Relaxed structures: NiSe5SF2

In NiSe5SF2, every Ni atom was replaced by Pd or Pt. Each began in the structure of NiSe5SF2, and the atoms and the lattice relaxed within its symmetry.

NiSe5SF2 (P1), relaxed in r2SCAN+rVV10 (VASP) (doubtful: two programs disagree under rev-vdW-DF2):
9
Lattice="4.1658 0.0462 0.429 1.1066 6.9415 0.0512 2.2507 2.6362 6.7623" pbc="T T T"
F 4.075 1.546 1.363
Se 1.378 3.798 1.584
Se 2.419 5.99 1.706
S 2.22 2.84 3.306
Se 5.25 6.922 3.949
Se 5.132 3.615 5.495
Se 6.143 5.797 5.729
F 3.463 8.014 5.858
Ni 3.369 9.552 6.794

PdSe5SF2 (P1), relaxed in rev-vdW-DF2 (VASP):
9
Lattice="4.1347 -0.5476 0.5111 0.0224 6.9196 0.2699 1.928 2.5667 7.1117" pbc="T T T"
F 3.984 1.264 1.258
Se 1.162 3.883 1.727
Se 1.49 6.305 2.141
S 2.105 2.99 3.479
Se 3.88 6.049 4.423
Se 4.631 2.631 5.694
Se 4.931 5.023 6.237
F 2.142 7.629 6.631
Pd 1.965 9.468 7.363

PtSe5SF2 (P1), relaxed in rev-vdW-DF2 (VASP) (doubtful: two programs disagree under rev-vdW-DF2):
9
Lattice="4.1148 -0.5136 0.5221 0.0686 6.9425 0.3043 1.9506 2.6199 7.215" pbc="T T T"
F 3.952 1.311 1.263
Se 1.221 3.88 1.81
Se 1.525 6.328 2.166
S 2.164 3.036 3.571
Se 3.873 6.106 4.48
Se 4.642 2.717 5.823
Se 4.926 5.138 6.306
F 2.219 7.696 6.767
Pt 2.034 9.546 7.499

PtSe5SF2 (P1), held on the lattice of NiSe5SF2, relaxed in r2SCAN+rVV10 (VASP):
9
Lattice="4.1686 0.0456 0.428 1.1068 6.94 0.0486 2.2505 2.6331 6.7593" pbc="T T T"
F 4.031 1.683 1.486
Se 1.384 3.801 1.579
Se 2.493 5.966 1.757
S 2.201 2.824 3.294
Se 5.273 6.932 3.95
Se 5.063 3.631 5.436
Se 6.137 5.785 5.72
F 3.51 7.873 5.742
Pt 3.368 9.553 6.788

PtSe5SF2 (P1), held on the lattice of NiSe5SF2, relaxed in rev-vdW-DF2 (VASP):
9
Lattice="4.0715 -0.0276 0.4492 0.9514 6.9351 0.126 2.1686 2.6681 6.9268" pbc="T T T"
F 3.933 1.66 1.454
Se 1.363 3.814 1.656
Se 2.407 6.055 1.869
S 2.155 2.842 3.404
Se 4.988 6.882 4.106
Se 4.808 3.496 5.589
Se 5.819 5.722 5.91
F 3.28 7.853 6.042
Pt 3.133 9.583 7.031
